Computed properties of K2Pd3Se4 (Fmmm)

The starting structure is a calculated one from the Open Quantum Materials Database.

r2SCAN: meta-GGA DFT (our DFT code), gave the structure
HSE06: hybrid DFT (VASP), at the r2SCAN geometry
PBEsol: plane-wave DFT (our DFT code), relaxed for itself

Computing times, on virtual CPUs of a shared AMD EPYC server
Method | k-points | One run
r2SCAN (our DFT code) | 5×5×5 | 67 s on 1 CPU
r2SCAN (VASP) | 5×5×5 | not given
PBEsol (our DFT code) | 5×5×5 | 39 s on 1 CPU
r2SCAN (our DFT code, second run) | 5×5×5 | 42 s on 1 CPU
HSE06 (VASP) | 3×3×3 | not given
HISS (our DFT code) | 3×3×3 | 43 s on 2 CPUs
HSE06 (our DFT code) | 3×3×3 | 35 s on 2 CPUs
One run is the wall time to compute the 9-atom cell from scratch, at fixed geometry with those k-points, plus any analysis of its bands, orbitals and charges, which differs between methods. Semilocal runs correct the energies, forces and stresses of HISS (our DFT code) and HSE06 (our DFT code) for a coarse k-mesh, and a single run's time leaves them out.

The crystal is orthorhombic (Fmmm). Its primitive cell in POSCAR format:
K2Pd3Se4
1.0
0 5.4966 6.673
3.182 0 6.673
3.182 5.4966 0
K Se Pd
2 4 3
Direct
0.3513 0.3513 0.6487
0.6487 0.6487 0.3513
0.2902 0.9577 0.0423
0.7098 0.0423 0.9577
0.9577 0.2902 0.7098
0.0423 0.7098 0.2902
0 0 0
0 0 0.5
0.5 0.5 0

At 0 K, PBEsol finds no imaginary vibration at the zone centre, though the machine-learned potential SevenNet-0 finds almost no stiffness against one strain.

Band gap (eV): r2SCAN gives 0.84, HSE06 gives 1.44, PBEsol gives 0.55
Formation energy (eV/atom): r2SCAN gives −0.810, PBEsol gives −0.693
Volume per atom (Å³): r2SCAN gives 25.94, PBEsol gives 24.94
Bulk modulus (GPa): PBEsol gives 23
Harmonic-mean electron mass (m_e): r2SCAN gives 0.596, PBEsol gives 0.538

In r2SCAN the gap is indirect; the valence edge is mainly Se p and Pd d; the conduction edge is mainly Se p and Pd d.

A sample of this composition has been made, with a cell that fits Fddd (Huster et al., 1974).